Computed properties of NiPd3Cu2Sn2 (Pmmm)

NiPd3Cu2Sn2 was derived from Pd2CuSn (Pmmm) by replacing 25% of the Pd by Ni in an ordered pattern.

How was it computed?
r2SCAN: meta-GGA DFT (our DFT code), gave the structure
HSE06: hybrid DFT (our DFT code), relaxed for itself
PBEsol: plane-wave DFT (our DFT code), relaxed for itself
HSEsol+SOC: hybrid DFT (our DFT code), relaxed for itself

Computing times, on virtual CPUs of a shared AMD EPYC server
Method | k-points | One run
r2SCAN (our DFT code) | 9×4×4 | 97 s on 2 CPUs
r2SCAN (VASP) | 9×4×4 | not given
PBEsol (our DFT code) | 9×4×4 | 1.8 min on 1 CPU
MS1 (VASP) | 9×4×4 | not given
r2SCAN+rVV10 (our DFT code) | 9×4×4 | 50 s on 2 CPUs
HSE06 (our DFT code) | 9×4×4 | 84 s on 12 CPUs
HSEsol+SOC (our DFT code) | 9×4×4 | 11 min on 16 CPUs
One run is the wall time to compute the 16-atom cell from scratch, at fixed geometry with those k-points, plus any analysis of its bands, orbitals and charges, which differs between methods.

The properties listed below are for a state with no moment on Ni. HSE06 tends to make a metal's bands too wide and its moments too large, so a GGA is often nearer to measurement. HSEsol+SOC tends to make a metal's bands too wide and its moments too large, so a GGA is often nearer to measurement. HSEsol is HSE06's screened hybrid on PBEsol in place of PBE. The density of states is a broadened average over interpolated bands, and can be 20% or more from the value at the Fermi level itself.

What does the calculation predict?
Property | r2SCAN | HSE06 | PBEsol | HSEsol+SOC
Formation energy (eV/atom) | −0.245 | −0.380 | −0.300 | n/a
Volume per atom (Å³) | 14.80 | 14.89 | 14.55 | 14.40
Bulk modulus (GPa) | n/a | n/a | 165 | n/a
Density of states within 0.4 eV of E_F (states/eV per atom) | 0.47 | 0.37 | 0.49 | 0.36
Shear modulus (GPa) | n/a | n/a | 48 | n/a
Debye temperature from elasticity (K) | n/a | n/a | 293 | n/a

It has no band gap in r2SCAN. It has none in HSE06 or HSEsol+SOC either.

What is known of its stability?
At 0 K, PBEsol finds no imaginary vibration at the zone centre. Its r2SCAN energy of mixing from Pd2CuSn and Ni2CuSn in the Pmmm structure is +13 meV/atom.

Where are the atoms?
The crystal is orthorhombic, Pmmm (No. 47), with a = 3.945 Å, b = 7.744 Å, c = 7.754 Å. Its sites are Cu 1a (0, 0, 0), 1g (0, 1/2, 1/2), 2p (1/2, 0.242, 1/2); Ni 1e (0, 1/2, 0), 1c (0, 0, 1/2); Pd 2s (1/2, 0, 0.261), 2o (1/2, 0.254, 0), 2t (1/2, 1/2, 0.268); Sn 4u (0, 0.249, 0.250).